Relaxed structures: ScCuMn2S4

Hydrostatic pressure was applied to ScCuMn2S4. The atoms and the lattice relaxed at each pressure.

ScCuMn2S4 (P4/mmm), at 2 GPa, spin-polarized, relaxed in PBE (VASP):
{"group": "P4/mmm", "cell": {"a": 4.358, "c": 6.625}, "sites": [["Cu", "1d", 0.5, 0.5, 0.5], ["Mn", "2g", 0, 0, 0.1545], ["S", "4i", 0, 0.5, 0.2524], ["Sc", "1c", 0.5, 0.5, 0]]}

ScCuMn2S4 (P4/mmm), at 4 GPa, spin-polarized, relaxed in PBE (VASP):
{"group": "P4/mmm", "cell": {"a": 4.334, "c": 6.555}, "sites": [["Cu", "1d", 0.5, 0.5, 0.5], ["Mn", "2g", 0, 0, 0.1556], ["S", "4i", 0, 0.5, 0.2543], ["Sc", "1c", 0.5, 0.5, 0]]}

ScCuMn2S4 (P4/mmm), at 8 GPa, spin-polarized, relaxed in PBE (VASP):
{"group": "P4/mmm", "cell": {"a": 4.29, "c": 6.439}, "sites": [["Cu", "1d", 0.5, 0.5, 0.5], ["Mn", "2g", 0, 0, 0.1577], ["S", "4i", 0, 0.5, 0.2574], ["Sc", "1c", 0.5, 0.5, 0]]}
